Relaxed structures: InGa5Te6

Sheets with different numbers of (001) layers were taken from layered InGa5Te6, stacked as in the bulk. Indices refer to the conventional cell of the ordered crystal (Cm). On the hexagonal axes of the simpler crystal in which In and Ga aren't told apart, (001) is of the type {0001}. Each sheet stands free in vacuum, and its atoms and in-plane lattice relaxed.

InGa5Te6 (Cm), relaxed in LDA (CP2K):
{"group": "Cm", "cell": {"a": 7.07, "b": 12.243, "c": 8.671, "beta": 105.7}, "sites": [["Ga", "2a", 0.2205, 0.5, 0.1605], ["Ga", "4b", 0.1178, 0.1667, 0.8534], ["Ga", "4b", 0.214, 0.1666, 0.1433], ["In", "2a", 0.119, 0.5, 0.8547], ["Te", "2a", 0.1052, 0, 0.2986], ["Te", "2a", "5/12", 0.5, 0.6966], ["Te", "4b", 0.0957, 0.3308, 0.2978], ["Te", "4b", 0.3908, 0.1752, 0.6973]]}

A sheet of InGa5Te6 (Cm), 1 layer, relaxed in r2SCAN+D3(BJ) (VASP):
12
Lattice="7.1164 -0.0006 0 -3.5576 6.1633 0 0 0 18.1064" pbc="T T F"
Te 4.809 0.111 6.529
Te 1.251 1.943 6.529
Te 4.616 4.108 6.529
Ga 0 0 7.84
Ga 3.558 2.054 7.84
In 0 4.109 7.85
Ga 0 0 10.282
Ga 3.558 2.054 10.282
Ga 0 4.109 10.429
Te 4.764 0.034 11.577
Te 1.206 2.02 11.577
Te 4.705 4.108 11.577

A sheet of InGa5Te6 (Cm), 1 layer, relaxed in PBE+D3(BJ) (VASP):
12
Lattice="7.1306 -0.0006 0 -3.5648 6.1756 0 0 0 18.1064" pbc="T T F"
Te 4.818 0.112 6.499
Te 1.253 1.946 6.498
Te 4.624 4.116 6.498
Ga 0 0 7.835
Ga 3.565 2.058 7.835
In 0 4.117 7.839
Ga 0 0 10.292
Ga 3.565 2.058 10.292
Ga 0 4.117 10.431
Te 4.774 0.034 11.607
Te 1.209 2.024 11.607
Te 4.714 4.116 11.607

A sheet of InGa5Te6 (Cm), 1 layer, relaxed in LDA (CP2K):
12
Lattice="7.0409 -0.0006 0 -3.5199 6.0979 0 0 0 18.1064" pbc="T T F"
Te 4.758 0.111 6.541
Te 1.238 1.921 6.541
Te 4.566 4.065 6.541
Ga 0 0 7.856
Ga 3.521 2.032 7.856
In 0 4.065 7.857
Ga 0 0 10.272
Ga 3.521 2.032 10.272
Ga 0 4.065 10.409
Te 4.714 0.034 11.566
Te 1.193 1.998 11.566
Te 4.655 4.065 11.566

A sheet of InGa5Te6 (Cm), 2 layers, relaxed in r2SCAN+D3(BJ) (VASP):
24
Lattice="7.1175 -0.0003 0 -3.5579 6.1644 0 0 0 26.4581" pbc="T T F"
Te 4.808 0.11 6.417
Te 1.249 1.943 6.418
Te 4.618 4.107 6.418
Ga 3.557 2.053 7.727
In 0.001 4.11 7.741
Ga 3.559 6.162 7.727
Ga 3.558 2.053 10.167
Ga 3.559 6.162 10.167
Ga 0.001 4.11 10.319
Te 4.766 0.037 11.463
Te 1.203 2.018 11.461
Te 4.706 4.106 11.461
Te 3.437 2.06 14.998
Te 0.066 4.223 14.992
Te -3.492 6.062 14.998
Ga 2.376 0.005 16.303
In -1.182 2.061 16.318
Ga 2.375 4.115 16.303
Ga 2.377 0.005 18.746
Ga 2.375 4.116 18.746
Ga -1.182 2.062 18.895
Te 3.522 2.06 20.038
Te 0.024 4.15 20.042
Te -3.534 6.135 20.038

A sheet of InGa5Te6 (Cm), 2 layers, relaxed in PBE+D3(BJ) (VASP):
24
Lattice="7.1457 -0.0003 0 -3.572 6.1888 0 0 0 26.4581" pbc="T T F"
Te 4.828 0.11 6.487
Te 1.253 1.951 6.489
Te 4.637 4.123 6.489
Ga 3.571 2.061 7.818
In 0.001 4.127 7.829
Ga 3.573 6.186 7.818
Ga 3.572 2.062 10.274
Ga 3.573 6.187 10.274
Ga 0.002 4.128 10.422
Te 4.786 0.039 11.589
Te 1.207 2.026 11.586
Te 4.725 4.121 11.586
Te 3.453 2.068 14.876
Te 0.065 4.237 14.866
Te -3.508 6.088 14.876
Ga 2.386 0.003 16.198
In -1.186 2.071 16.212
Ga 2.383 4.131 16.198
Ga 2.387 0.003 18.656
Ga 2.382 4.131 18.656
Ga -1.186 2.071 18.803
Te 3.534 2.068 19.966
Te 0.025 4.167 19.973
Te -3.548 6.158 19.966

A sheet of InGa5Te6 (Cm), 2 layers, relaxed in LDA (CP2K):
24
Lattice="7.0532 -0.0002 0 -3.5258 6.1088 0 0 0 26.4581" pbc="T T F"
Te 4.764 0.107 6.534
Te 1.235 1.921 6.536
Te 4.573 4.067 6.536
Ga 3.523 2.031 7.847
Ga 3.525 6.102 7.847
In -0.001 4.07 7.851
Ga 3.524 2.032 10.264
Ga 3.525 6.104 10.264
Ga 0 4.071 10.405
Te 4.722 0.033 11.561
Te 1.19 1.998 11.559
Te 4.663 4.065 11.559
Te 3.41 2.045 14.902
Te 0.066 4.186 14.897
Te -3.46 6.012 14.902
Ga 2.357 0.008 16.211
In -1.17 2.046 16.223
Ga 2.356 4.081 16.211
Ga 2.357 0.007 18.629
Ga 2.355 4.081 18.629
Ga -1.169 2.047 18.774
Te 3.491 2.045 19.92
Te 0.026 4.117 19.925
Te -3.5 6.082 19.92
